Relaxed structures from a DFT study of interstitial K in GeTe (R3m)

They can include metastable forms and reference structures, such as a clean host or a free molecule. Learned potentials proposed many of the starting structures, and made any amorphous part.

A periodic cell (Ge25KTe25, charge +1), relaxed in r2SCAN+rVV10:
51
Lattice="0 0 -10.8076 10.4285 6.0209 -3.6025 0 -12.0418 -3.6025" pbc="T T T"
Ge 10.382 -1.223 -14.453
Ge 8.258 -4.896 -14.436
Ge 8.289 2.091 -14.313
Te 2.083 -6.03 -12.953
Te 4.189 -2.4 -12.967
Te 0.008 -9.611 -12.909
Te 6.233 -6.024 -12.872
Te 8.353 -2.367 -12.913
Te 6.229 1.159 -12.893
Te 8.258 4.766 -12.47
Ge 4.073 -7.246 -10.912
Ge 2.058 -3.635 -10.899
Ge 6.194 -3.582 -10.925
Ge 8.308 -0.08 -10.877
Ge 0.4 0.221 -10.938
Ge 6.317 3.643 -10.88
Ge 4.131 -0.047 -10.816
Ge 10.321 3.574 -10.834
Te 8.369 -4.519 -9.547
Te 2.066 -8.409 -9.363
Te 6.256 -1.206 -9.352
Te 0.029 -4.835 -9.3
Te 4.207 -4.837 -9.313
Te 2.117 -1.22 -9.307
Te 4.094 2.356 -9.257
Te 8.33 2.384 -9.27
Ge 8.576 4.936 -7.725
Ge 2.249 1.287 -7.384
Ge 0.036 -9.551 -7.349
Ge 2.065 -6.039 -7.251
Ge 4.141 -2.447 -7.256
Ge 8.315 -2.437 -7.298
Ge 6.199 1.117 -7.31
Ge 5.966 -5.923 -7.1
Te 0.024 -7.222 -5.763
Te 4.19 -0.036 -5.76
Te 5.973 3.441 -5.837
Te 4.118 -7.235 -5.686
Te 2.135 -3.628 -5.715
Te 6.256 -3.586 -5.698
Te 0.02 0.008 -5.725
Te 8.348 0.034 -5.711
K 8.373 4.826 -4.658
Ge 2.184 -1.222 -3.751
Ge 4.283 2.463 -3.826
Ge 0.001 -4.896 -3.723
Ge 4.087 -4.823 -3.669
Ge 2.032 -8.453 -3.608
Ge 6.234 -1.225 -3.643
Te 0.28 -2.542 -2.346
Te 2.074 1.194 -2.083

A periodic cell (Ge25KTe25, charge -1), relaxed in r2SCAN+rVV10:
51
Lattice="0 0 -10.8076 10.4285 6.0209 -3.6025 0 -12.0418 -3.6025" pbc="T T T"
Te 10.114 -3.554 -16.023
Te 8.15 -7.254 -15.917
Ge 0.695 -11.019 -14.402
Ge 8.23 -4.85 -14.422
Ge 10.358 -1.201 -14.399
Ge 8.263 2.165 -14.386
Te 4.164 -2.389 -12.974
Te 2.084 -6.141 -12.899
Te 10.394 -6.037 -12.859
Te 6.268 1.206 -12.891
Te 6.154 -6.033 -12.751
Te 8.297 -2.324 -12.828
Ge 8.286 -7.218 -11.163
Ge 1.986 -3.771 -11.097
Ge 4.177 -7.257 -10.959
Ge 6.199 -3.593 -10.972
Ge 8.312 -0.1 -10.898
Ge 10.274 3.6 -10.853
Ge 4.127 -0.064 -10.815
Ge 6.212 3.579 -10.849
Te 8.338 -4.495 -9.515
Te 6.283 -8.394 -9.394
Te 2.034 -1.083 -9.351
Te 2.119 -8.39 -9.311
Te 4.209 -4.795 -9.276
Te 0.036 -4.74 -9.303
Te 6.28 -1.143 -9.304
Te 4.08 2.337 -9.152
Te 8.337 2.386 -9.231
Ge 0.033 -9.579 -7.46
Ge 4.072 -2.447 -7.353
Ge 10.393 1.006 -7.352
Ge 2.083 -6.145 -7.335
Ge 5.985 -5.994 -7.334
Ge 2.073 1.16 -7.34
Ge 6.202 1.188 -7.33
Ge 8.243 -2.504 -7.201
Te 0.082 -7.306 -5.782
Te 2.155 -3.664 -5.756
Te 4.18 -7.244 -5.747
Te 6.21 -3.588 -5.698
Te 4.214 0.008 -5.74
Te 8.346 0.061 -5.643
K 8.972 5.076 -4.342
Ge 2.142 -8.941 -3.922
Ge 2.15 -1.371 -3.936
Ge 4.266 2.41 -3.938
Ge 6.174 -1.267 -3.714
Ge 4.016 -4.921 -3.649
Te 2.278 1.217 -2.458
Te 0.268 -2.658 -2.431

A periodic cell (Ge25KTe25, atomic moments summing to 0.6 μB), relaxed in r2SCAN+rVV10:
51
Lattice="0 0 -10.8076 10.4285 6.0209 -3.6025 0 -12.0418 -3.6025" pbc="T T T"
Te 10.13 -3.564 -16.064
Te 8.123 -7.264 -15.916
Ge 0.8 -10.925 -14.484
Ge 8.236 -4.89 -14.398
Ge 10.333 -1.204 -14.406
Ge 8.259 2.177 -14.403
Te 4.163 -2.397 -12.972
Te 2.092 -6.155 -12.933
Te 6.272 1.202 -12.904
Te 8.306 -2.331 -12.838
Te 6.157 -6.034 -12.745
Ge 8.284 -7.248 -11.139
Ge 1.967 -3.703 -11.047
Ge 4.169 -7.292 -10.937
Ge 6.16 -3.611 -10.942
Ge 4.132 -0.062 -10.863
Ge 8.269 -0.093 -10.928
Ge 10.262 3.584 -10.857
Ge 6.202 3.575 -10.817
Te 8.318 -4.532 -9.504
Te 6.306 -8.386 -9.361
Te 2.009 -1.07 -9.419
Te 2.107 -8.41 -9.308
Te 4.193 -4.811 -9.273
Te 0.032 -4.739 -9.294
Te 6.268 -1.136 -9.309
Te 10.4 6.003 -9.266
Te 4.061 2.34 -9.168
Te 8.335 2.373 -9.238
Ge 0.016 -9.601 -7.447
Ge 10.393 0.985 -7.365
Ge 2.055 -6.155 -7.33
Ge 6.002 -6.008 -7.302
Ge 4.095 -2.496 -7.331
Ge 2.047 1.164 -7.32
Ge 6.207 1.184 -7.324
Ge 8.244 -2.495 -7.233
Te 0.059 -7.31 -5.791
Te 2.154 -3.681 -5.758
Te 4.166 -7.268 -5.712
Te 6.212 -3.598 -5.713
Te 4.21 0.005 -5.75
Te 8.346 0.054 -5.649
K 9.112 5.104 -4.27
Ge 2.179 -8.648 -3.868
Ge 2.157 -1.381 -3.927
Ge 4.257 2.387 -3.948
Ge 4.036 -4.927 -3.675
Ge 6.177 -1.255 -3.697
Te 2.27 1.185 -2.469
Te 0.259 -2.678 -2.448

A periodic cell (Ge25KTe25, charge +1), relaxed in r2SCAN+rVV10:
51
Lattice="0 0 -10.8076 10.4285 6.0209 -3.6025 0 -12.0418 -3.6025" pbc="T T T"
Te 8.455 -7.141 -16.476
Ge 8.395 -4.883 -14.435
Ge 2.143 -8.559 -14.341
Ge 6.271 -1.234 -14.325
Te 6.374 -6.073 -12.877
Te 4.228 -2.424 -12.862
Te 8.517 -2.407 -12.912
Te 6.412 1.267 -12.904
Te 2.155 -6.058 -12.836
Te 0.286 -9.739 -12.705
Ge 8.539 0.002 -11.138
Ge 4.157 -7.362 -10.961
Ge 2.102 -3.713 -11.006
Ge 6.306 -3.624 -11.027
Ge 4.222 -0.061 -10.97
Ge 0.136 -7.25 -10.894
Ge 10.39 3.561 -10.872
Ge 6.288 3.567 -10.837
Te 6.455 -1.15 -9.743
Te 8.479 -4.925 -9.467
Te 2.205 -1.242 -9.355
Te 2.236 -8.473 -9.318
Te 6.356 -8.365 -9.269
Te 0.151 -4.801 -9.334
Te 4.332 -4.789 -9.331
Te 8.451 2.321 -9.328
Te 4.339 2.392 -9.26
Ge 3.706 -2.73 -7.661
K 8.57 -2.464 -7.467
Ge 2.165 -6.116 -7.405
Ge 0.083 -9.682 -7.342
Ge 10.326 -5.995 -7.315
Ge 2.107 1.07 -7.296
Ge 8.372 4.727 -7.309
Ge 4.242 -9.58 -7.168
Ge 6.243 -6.01 -7.176
Ge 10.426 1.198 -7.177
Ge 6.374 1.283 -7.074
Ge 5.727 -1.51 -6.942
Te 0.189 -7.211 -5.875
Te 2.152 -3.661 -5.757
Te 4.284 -7.184 -5.652
Te 0.135 -0.065 -5.706
Te 8.527 0.191 -5.538
Te 6.27 -3.739 -5.394
Te 4.234 0.122 -5.391
Ge 4.242 -4.86 -3.658
Ge 2.112 -1.179 -3.675
Ge 8.429 2.431 -3.707
Te 2.183 1.243 -2.105
Te 0.142 -2.407 -2.044

A periodic cell (Ge25KTe25, charge -1), relaxed in r2SCAN+rVV10:
51
Lattice="0 0 -10.8076 10.4285 6.0209 -3.6025 0 -12.0418 -3.6025" pbc="T T T"
Te 8.446 -7.156 -16.467
Ge 8.424 -4.857 -14.483
Ge 2.203 -8.519 -14.339
Te 6.388 -6.061 -12.9
Te 8.497 -2.39 -12.947
Te 6.355 1.306 -12.907
Te 2.147 -6.026 -12.822
Te 4.214 -2.382 -12.849
Te 0.269 -9.642 -12.718
Ge 8.565 0.048 -11.172
Ge 6.421 -3.686 -11.122
Ge 2.225 -3.61 -11.052
Ge 4.322 0.124 -11.073
Ge 4.255 -7.258 -10.899
Ge 0.155 -7.206 -10.895
Ge 6.373 3.559 -10.887
Te 6.483 -1.111 -9.755
Te 8.455 -4.894 -9.509
Te 4.399 -4.734 -9.458
Te 2.257 -1.062 -9.495
Te 2.231 -8.36 -9.266
Te 0.174 -4.72 -9.343
Te 8.427 2.327 -9.335
Te 4.356 2.433 -9.285
Ge 3.053 -2.98 -7.671
K 8.437 -2.423 -7.482
Ge 0.09 -9.661 -7.371
Ge 6.422 0.644 -7.379
Ge 6.3 -6.123 -7.307
Ge 2.151 -5.985 -7.3
Ge 2.123 1.15 -7.255
Ge 4.234 -9.555 -7.157
Ge 0.07 -2.546 -7.206
Ge 8.34 4.684 -7.235
Ge 5.083 -1.613 -7.064
Te 0.135 -7.174 -5.883
Te 4.282 -7.126 -5.679
Te 0.106 -0.015 -5.747
Te 2.111 -10.736 -5.644
Te 6.316 3.605 -5.646
Te 6.206 -3.559 -5.484
Te 8.364 0.065 -5.407
Te 1.954 -3.691 -5.209
Te 4.058 0.05 -5.241
Ge 8.456 2.417 -3.766
Ge 0.001 -12.028 -3.69
Ge 4.268 -4.775 -3.667
Ge 6.339 -1.185 -3.652
Ge 2.141 -1.182 -3.606
Ge 0.02 -4.848 -3.522
Te 0.013 -2.421 -1.96

A periodic cell (Ge25KTe25, charge -1), relaxed in r2SCAN+rVV10:
51
Lattice="0 0 -10.8076 10.4285 6.0209 -3.6025 0 -12.0418 -3.6025" pbc="T T T"
Te 10.417 -3.461 -16.497
Te 8.335 -7.15 -16.422
Ge 6.322 -8.263 -14.471
Ge 8.313 -4.715 -14.491
Ge 10.314 -1.14 -14.453
Ge 8.303 2.451 -14.347
Te 4.233 -9.472 -12.938
Te 2.077 -5.892 -12.925
Te 6.346 -5.898 -12.867
Te 8.362 -2.335 -12.845
Te 10.42 1.254 -12.799
Te 4.177 -2.472 -12.508
Te 6.327 1.221 -12.55
Ge 2.134 -10.707 -11.11
Ge 4.154 -7.116 -10.956
Ge 8.399 -7.173 -10.876
Ge 8.39 0.104 -10.933
Ge 2.092 -3.59 -10.804
Ge 6.335 -3.565 -10.774
Ge 10.366 -3.525 -10.841
Ge 4.203 0.091 -10.831
Te 2.063 -8.295 -9.488
Te 6.33 -8.302 -9.494
Te 0.17 -11.879 -9.434
Te 4.244 -4.807 -9.277
Te 8.434 -4.739 -9.261
Te 2.088 -1.159 -9.273
Te 6.368 -1.137 -9.312
Te 8.49 2.542 -9.332
Ge 6.368 1.396 -7.558
K 4.235 -9.559 -7.478
Ge 4.301 -2.321 -7.478
Ge 0.054 -2.265 -7.433
Ge 2.077 -6.037 -7.285
Ge 8.33 -2.292 -7.246
Ge 10.301 1.36 -7.175
Ge 6.212 -5.869 -7.111
Te 4.313 0.157 -6.185
Te 2.263 -3.508 -5.899
Te 0.099 -7.144 -5.653
Te 6.327 -3.449 -5.683
Te 8.283 0.135 -5.728
Te 2.035 -10.834 -5.475
Te 4.258 -6.971 -5.512
Te 10.243 3.57 -5.247
Ge 1.108 -1.824 -4.057
Ge 0.026 -11.962 -3.664
Ge 2.046 -8.323 -3.649
Ge 4.11 -4.752 -3.644
Ge 5.902 -0.909 -3.459
Ge 3.246 -0.647 -3.497

A periodic cell (Ge25KTe25, charge -1), relaxed in r2SCAN+rVV10:
51
Lattice="0 0 -10.8076 10.4285 6.0209 -3.6025 0 -12.0418 -3.6025" pbc="T T T"
Ge 8.431 -4.87 -14.477
Ge 6.381 -1.194 -14.433
Ge 2.216 -8.529 -14.325
Te 8.534 -2.414 -12.954
Te 6.39 -6.094 -12.92
Te 4.221 -2.415 -12.893
Te 6.385 1.28 -12.914
Te 8.468 4.889 -12.875
Te 2.163 -6.05 -12.839
Te 0.265 -9.671 -12.736
Ge 8.6 0.019 -11.157
Ge 6.414 -3.625 -11.135
Ge 4.316 0.067 -11.091
Ge 2.268 -3.622 -11.048
Ge 4.279 -7.291 -10.907
Ge 0.201 -7.223 -10.869
Ge 6.366 3.556 -10.849
Te 6.47 -1.164 -9.824
Te 8.46 -4.875 -9.495
Te 4.412 -4.734 -9.457
Te 2.273 -1.111 -9.505
Te 2.257 -8.397 -9.289
Te 0.209 -4.739 -9.334
Te 8.434 2.308 -9.337
Te 4.363 2.394 -9.297
Ge 3.223 -2.916 -7.66
K 8.463 -2.352 -7.487
Ge 0.11 -9.683 -7.362
Ge 2.185 -5.964 -7.261
Ge 10.425 -5.994 -7.279
Ge 8.365 4.713 -7.251
Ge 6.308 -6.079 -7.231
Ge 0.08 -2.566 -7.159
Ge 2.132 1.139 -7.245
Ge 5.307 -1.634 -7.135
Ge 6.34 0.834 -7.006
Te 0.169 -7.215 -5.896
Te 2.143 -10.764 -5.69
Te 4.293 -7.169 -5.663
Te 0.112 -0.045 -5.729
Te 6.345 3.624 -5.642
Te 6.251 -3.64 -5.49
Te 1.961 -3.735 -5.272
Te 4.141 0.063 -5.323
Te 8.404 0.08 -5.346
Ge 4.28 -4.829 -3.677
Ge 8.48 2.41 -3.714
Ge 2.115 -1.192 -3.602
Ge 4.268 2.456 -3.571
Ge 0.036 -4.857 -3.544
Te 0.053 -2.425 -2.009

A periodic cell (Ge25KTe25, atomic moments summing to 0.6 μB), relaxed in r2SCAN+rVV10:
51
Lattice="0 0 -10.8076 10.4285 6.0209 -3.6025 0 -12.0418 -3.6025" pbc="T T T"
Ge 8.395 -4.886 -14.473
Ge 6.334 -1.191 -14.391
Ge 2.17 -8.543 -14.344
Te 6.376 -6.086 -12.909
Te 4.229 -2.421 -12.892
Te 8.522 -2.411 -12.938
Te 6.401 1.27 -12.908
Te 8.454 4.878 -12.861
Te 2.158 -6.06 -12.848
Te 0.287 -9.726 -12.714
Ge 8.547 0.001 -11.157
Ge 6.342 -3.647 -11.082
Ge 2.186 -3.668 -11.002
Ge 4.231 -0.008 -11.008
Ge 4.19 -7.297 -10.932
Ge 0.144 -7.228 -10.893
Ge 10.398 3.524 -10.821
Ge 6.3 3.558 -10.842
Te 6.452 -1.172 -9.803
Te 8.474 -4.911 -9.482
Te 4.368 -4.775 -9.368
Te 2.223 -1.214 -9.372
Te 2.241 -8.433 -9.308
Te 0.179 -4.778 -9.334
Te 8.423 2.297 -9.327
Te 4.338 2.388 -9.268
Ge 3.597 -2.795 -7.574
K 8.554 -2.427 -7.474
Ge 0.087 -9.688 -7.357
Ge 2.164 -6.073 -7.369
Ge 10.382 -6.02 -7.261
Ge 2.124 1.089 -7.276
Ge 8.39 4.726 -7.296
Ge 4.232 -9.586 -7.169
Ge 6.257 -6.02 -7.168
Ge 5.636 -1.511 -7.053
Ge 6.365 1.216 -7.01
Te 0.178 -7.22 -5.895
Te 4.28 -7.186 -5.652
Te 0.125 -0.058 -5.718
Te 6.364 3.673 -5.652
Te 2.038 -3.702 -5.522
Te 6.27 -3.71 -5.444
Te 4.209 0.109 -5.382
Te 8.472 0.147 -5.449
Ge 4.236 -4.837 -3.669
Ge 2.109 -1.214 -3.667
Ge 8.444 2.41 -3.725
Ge 0.032 -4.832 -3.598
Te 2.164 1.246 -2.108
Te 0.116 -2.425 -2.045

A periodic cell (Ge25KTe25, atomic moments summing to 0.6 μB), relaxed in r2SCAN+rVV10:
51
Lattice="0 0 -10.8076 10.4285 6.0209 -3.6025 0 -12.0418 -3.6025" pbc="T T T"
Te 8.412 -7.135 -16.448
Ge 8.373 -4.848 -14.474
Ge 2.168 -8.566 -14.358
Ge 6.246 -1.245 -14.384
Te 2.158 -6.015 -12.853
Te 6.352 -6.036 -12.888
Te 8.503 -2.377 -12.906
Te 6.347 1.298 -12.853
Te 4.197 -2.403 -12.809
Te 0.303 -9.689 -12.674
Ge 6.346 -3.709 -11.101
Ge 8.546 0.034 -11.142
Ge 2.112 -3.677 -11.016
Ge 4.267 0.017 -11.008
Ge 10.406 3.602 -10.999
Ge 0.141 -7.263 -10.919
Ge 4.191 -7.325 -10.939
Ge 6.307 3.551 -10.926
Te 6.477 -1.121 -9.71
Te 8.452 -4.913 -9.474
Te 4.343 -4.798 -9.397
Te 8.449 2.376 -9.363
Te 2.224 -8.395 -9.259
Te 0.137 -4.75 -9.311
Te 2.179 -1.187 -9.324
Te 4.345 2.414 -9.262
Ge 3.563 -2.826 -7.585
K 8.523 -2.45 -7.454
Ge 6.613 0.983 -7.477
Ge 0.055 -9.681 -7.365
Ge 2.137 -6.065 -7.395
Ge 6.22 -6.103 -7.348
Ge 2.115 1.078 -7.268
Ge 8.31 4.707 -7.272
Ge 4.196 -9.595 -7.144
Ge 5.42 -1.321 -6.969
Te 0.159 -7.157 -5.846
Te 4.278 -7.115 -5.675
Te 0.101 0.003 -5.717
Te 6.308 3.589 -5.668
Te 2.107 -10.783 -5.619
Te 2.021 -3.612 -5.491
Te 6.231 -3.544 -5.47
Te 8.478 0.139 -5.472
Te 4.037 0.039 -5.173
Ge 8.414 2.419 -3.754
Ge 4.201 -4.784 -3.72
Ge 10.365 5.973 -3.744
Ge 0.038 -4.869 -3.614
Ge 2.071 -1.246 -3.637
Te 0.03 -2.421 -1.942

A periodic cell (Ge50KTe50, charge +1), relaxed in r2SCAN+rVV10:
101
Lattice="10.4285 -6.0209 -7.205 0 12.0418 -7.205 10.4285 6.0209 7.205" pbc="T T T"
Ge 12.442 7.119 -10.862
Ge 10.401 3.573 -10.792
Ge 8.306 7.162 -10.837
Te 10.527 -1.091 -9.563
Te 8.323 2.428 -9.361
Te 12.507 2.484 -9.356
Te 12.523 9.624 -9.372
Te 16.667 9.666 -9.401
Te 10.418 6.047 -9.309
Te 6.234 6.051 -9.338
Te 14.628 6.053 -9.31
Te 8.364 9.647 -9.336
Te 4.168 9.658 -9.323
Ge 12.483 4.827 -7.292
Ge 10.419 8.363 -7.253
Ge 14.598 8.368 -7.288
Ge 4.179 11.892 -7.267
Ge 8.341 11.949 -7.254
Ge 12.482 11.898 -7.283
Ge 10.387 1.221 -7.181
Ge 8.328 4.739 -7.249
Ge 6.258 8.37 -7.25
Ge 0.028 11.991 -7.178
Ge 16.662 12.011 -7.207
Ge 12.492 -2.556 -7.134
Ge 6.265 1.296 -7.052
Te 14.56 3.721 -5.783
Te 4.182 7.294 -5.799
Te 12.519 7.302 -5.791
Te 16.692 7.316 -5.787
Te 2.105 10.84 -5.771
Te 6.261 10.856 -5.776
Te 10.431 10.876 -5.761
Te 14.58 10.876 -5.781
Te 18.756 10.9 -5.761
Te 12.492 0.072 -5.73
Te 6.232 3.75 -5.713
Te 10.432 3.713 -5.748
Te 8.371 7.263 -5.736
Te 8.351 0.244 -5.587
Te 10.564 -3.658 -5.547
Ge 14.574 6.015 -3.854
Ge 18.92 6.001 -3.903
Ge 12.425 2.285 -3.761
Ge 16.696 2.333 -3.827
Ge 14.57 -1.452 -3.738
Ge 10.437 -1.326 -3.653
Ge 2.171 6.046 -3.733
Ge 10.209 6.051 -3.703
Ge 14.639 13.174 -3.684
Ge 6.286 -1.33 -3.576
Ge 8.329 2.364 -3.636
Ge 6.197 6.056 -3.567
Ge 4.159 9.623 -3.591
Ge 8.339 9.612 -3.608
Ge 12.527 9.598 -3.604
Ge 16.679 9.573 -3.618
Ge 6.237 13.173 -3.609
Ge 10.429 13.192 -3.588
Ge 4.19 2.451 -3.511
Te 16.731 4.913 -2.581
Te 18.749 1.143 -2.368
Te 14.566 1.24 -2.26
Te 10.417 1.236 -2.188
Te 12.515 4.93 -2.217
Te 10.412 8.502 -2.152
Te 14.602 8.47 -2.163
Te 2.06 1.289 -2.123
Te 6.254 1.265 -2.126
Te 4.152 4.967 -2.091
Te 8.294 4.961 -2.136
Te 6.251 8.535 -2.126
Te 8.366 12.109 -2.149
Te 12.488 12.07 -2.093
Te 10.415 15.719 -2.132
Ge 13.94 3.317 -0.615
K 18.882 3.635 -0.351
Ge 6.235 3.515 -0.058
Ge 10.281 3.529 -0.124
Ge 8.338 7.175 -0.062
Ge 10.475 10.839 -0.089
Ge 14.582 10.802 -0.073
Ge 8.361 14.436 -0.065
Ge 12.543 14.375 -0.096
Ge 4.156 7.187 -0.016
Ge 12.458 7.212 -0.045
Ge 6.219 10.829 -0.035
Ge 15.95 4.49 0.197
Te 12.414 2.424 1.319
Te 8.31 2.393 1.406
Te 10.404 6.048 1.404
Te 6.248 6.055 1.398
Te 8.366 9.727 1.405
Te 12.505 9.723 1.434
Te 10.441 13.335 1.411
Te 4.202 2.405 1.469
Te 16.671 2.323 1.739
Te 14.463 6.287 1.662
Ge 8.345 4.705 3.5
Ge 10.437 8.369 3.461
Ge 12.528 4.809 3.618

A periodic cell (Ge50KTe50, charge -1), relaxed in r2SCAN+rVV10:
101
Lattice="10.4285 -6.0209 -7.205 0 12.0418 -7.205 10.4285 6.0209 7.205" pbc="T T T"
Ge 12.453 7.187 -10.867
Ge 10.372 3.539 -10.809
Ge 8.355 7.167 -10.809
Te 10.501 -1.13 -9.554
Te 8.326 2.401 -9.355
Te 12.491 2.464 -9.355
Te 16.657 9.706 -9.358
Te 6.275 6.052 -9.299
Te 10.429 6.07 -9.32
Te 14.592 6.07 -9.294
Te 4.152 9.632 -9.264
Te 8.369 9.666 -9.325
Te 12.546 9.699 -9.319
Ge 12.485 4.785 -7.305
Ge 10.417 8.378 -7.268
Ge 14.595 8.361 -7.292
Ge 10.342 1.152 -7.176
Ge 8.27 4.706 -7.24
Ge 6.28 8.368 -7.225
Ge 4.186 11.922 -7.223
Ge 0.037 12.026 -7.16
Ge 8.367 11.962 -7.222
Ge 16.645 12.027 -7.179
Ge 12.464 12.016 -7.142
Te 12.494 0.055 -5.768
Te 10.403 3.683 -5.777
Te 14.557 3.696 -5.828
Te 4.194 7.297 -5.76
Te 12.499 7.309 -5.802
Te 16.702 7.316 -5.806
Te 6.244 3.641 -5.698
Te 8.369 7.274 -5.747
Te 2.095 10.872 -5.738
Te 6.278 10.874 -5.745
Te 10.432 10.863 -5.717
Te 14.589 10.883 -5.741
Te 18.745 10.929 -5.749
Te 10.533 -3.614 -5.581
Te 8.366 0.14 -5.52
Ge 16.774 2.347 -3.951
Ge 14.645 6.049 -4.001
Ge 12.559 2.367 -3.871
Ge 18.896 5.941 -3.941
Ge 14.585 -1.346 -3.696
Ge 6.279 5.894 -3.686
Ge 2.165 5.985 -3.733
Ge 10.33 5.991 -3.701
Ge 6.266 -1.369 -3.57
Ge 10.461 -1.284 -3.62
Ge 8.355 2.326 -3.621
Ge 4.158 9.592 -3.586
Ge 8.335 9.588 -3.578
Ge 12.559 9.562 -3.591
Ge 16.702 9.567 -3.612
Ge 14.61 13.147 -3.6
Ge 4.195 2.381 -3.5
Ge 6.254 13.167 -3.544
Ge 10.464 13.176 -3.522
Te 16.709 4.875 -2.643
Te 18.761 1.154 -2.389
Te 14.669 1.313 -2.377
Te 12.614 5 -2.394
Te 10.506 1.277 -2.209
Te 14.636 8.455 -2.158
Te 6.264 1.243 -2.097
Te 2.052 1.272 -2.085
Te 4.184 4.916 -2.131
Te 8.36 4.903 -2.138
Te 6.246 8.487 -2.143
Te 10.437 8.483 -2.136
Te 10.363 15.686 -2.066
Te 8.278 12.066 -2.008
Te 12.495 12.053 -2.026
Ge 13.47 3.102 -0.576
K 18.747 3.645 -0.369
Ge 6.278 3.468 -0.065
Ge 4.169 7.141 -0.074
Ge 8.352 7.083 -0.11
Ge 6.309 10.813 -0.149
Ge 10.5 10.805 -0.091
Ge 8.395 14.412 -0.078
Ge 12.562 14.372 -0.066
Ge 12.482 7.16 -0.016
Ge 14.662 10.751 -0.027
Ge 10.496 3.373 0.107
Ge 2.075 3.471 0.053
Ge 15.597 4.273 0.115
Ge 16.602 6.719 0.131
Te 6.256 6.015 1.365
Te 10.417 6.005 1.411
Te 8.379 9.68 1.373
Te 12.535 9.694 1.434
Te 10.45 13.329 1.432
Te 4.205 2.421 1.465
Te 8.322 2.371 1.482
Te 16.601 2.388 1.754
Te 14.369 6.154 1.758
Te 12.351 2.319 1.888
Ge 8.339 4.693 3.529
Ge 10.473 8.329 3.473
Ge 12.497 4.72 3.682

A periodic cell (Ge50KTe50, atomic moments summing to 0.6 μB), relaxed in r2SCAN+rVV10:
101
Lattice="10.4285 -6.0209 -7.205 0 12.0418 -7.205 10.4285 6.0209 7.205" pbc="T T T"
Ge 12.456 7.14 -10.873
Ge 8.318 7.161 -10.854
Ge 10.397 3.557 -10.804
Te 10.534 -1.106 -9.577
Te 8.323 2.41 -9.365
Te 12.51 2.47 -9.365
Te 12.538 9.632 -9.373
Te 16.675 9.665 -9.401
Te 6.245 6.048 -9.342
Te 10.427 6.045 -9.327
Te 14.624 6.046 -9.319
Te 4.164 9.646 -9.339
Te 8.367 9.646 -9.341
Ge 8.32 4.744 -7.271
Ge 12.482 4.812 -7.308
Ge 6.282 8.36 -7.271
Ge 10.411 8.357 -7.279
Ge 14.601 8.363 -7.295
Ge 4.187 11.911 -7.259
Ge 8.345 11.946 -7.26
Ge 12.479 11.914 -7.26
Ge 10.395 1.209 -7.181
Ge 0.037 12 -7.183
Ge 16.661 12.011 -7.204
Ge 6.276 1.198 -7.031
Te 12.502 0.058 -5.753
Te 10.428 3.709 -5.766
Te 14.564 3.71 -5.81
Te 4.192 7.281 -5.812
Te 8.362 7.258 -5.765
Te 12.508 7.297 -5.809
Te 16.702 7.307 -5.804
Te 2.107 10.844 -5.775
Te 6.267 10.85 -5.783
Te 10.428 10.856 -5.773
Te 14.585 10.866 -5.782
Te 18.765 10.894 -5.77
Te 6.248 3.724 -5.723
Te 10.562 -3.66 -5.571
Te 8.386 0.227 -5.564
Ge 16.717 2.312 -3.866
Ge 14.549 6.013 -3.897
Ge 18.907 5.976 -3.908
Ge 12.471 2.328 -3.783
Ge 14.592 -1.405 -3.726
Ge 2.183 6.028 -3.749
Ge 10.287 6.042 -3.702
Ge 14.622 13.175 -3.68
Ge 6.285 -1.347 -3.6
Ge 10.455 -1.313 -3.648
Ge 8.358 2.355 -3.626
Ge 6.235 6.015 -3.586
Ge 4.165 9.612 -3.603
Ge 8.346 9.604 -3.614
Ge 12.537 9.589 -3.611
Ge 16.69 9.568 -3.624
Ge 6.245 13.162 -3.604
Ge 10.461 13.18 -3.601
Ge 4.19 2.424 -3.531
Te 16.703 4.88 -2.617
Te 18.76 1.137 -2.381
Te 14.6 1.234 -2.292
Te 12.501 4.929 -2.284
Te 10.462 1.241 -2.192
Te 10.423 8.496 -2.158
Te 14.608 8.455 -2.176
Te 10.416 15.695 -2.154
Te 6.264 1.247 -2.142
Te 2.063 1.267 -2.142
Te 4.162 4.944 -2.109
Te 8.328 4.949 -2.134
Te 6.259 8.513 -2.141
Te 8.351 12.088 -2.134
Te 12.491 12.063 -2.095
Ge 13.895 3.281 -0.571
K 18.872 3.651 -0.368
Ge 6.247 3.496 -0.082
Ge 10.332 3.49 -0.058
Ge 8.347 7.142 -0.083
Ge 6.25 10.827 -0.075
Ge 10.477 10.829 -0.092
Ge 14.616 10.782 -0.075
Ge 8.377 14.423 -0.082
Ge 12.556 14.371 -0.093
Ge 4.16 7.168 -0.045
Ge 12.466 7.202 -0.05
Ge 2.072 3.473 0.052
Ge 15.943 4.456 0.175
Te 8.308 2.38 1.406
Te 6.249 6.026 1.368
Te 10.414 6.036 1.402
Te 8.37 9.708 1.387
Te 12.519 9.713 1.421
Te 10.446 13.326 1.41
Te 4.202 2.402 1.452
Te 12.406 2.379 1.471
Te 16.675 2.309 1.73
Te 14.455 6.261 1.656
Ge 8.352 4.694 3.492
Ge 10.455 8.355 3.451
Ge 12.526 4.774 3.589
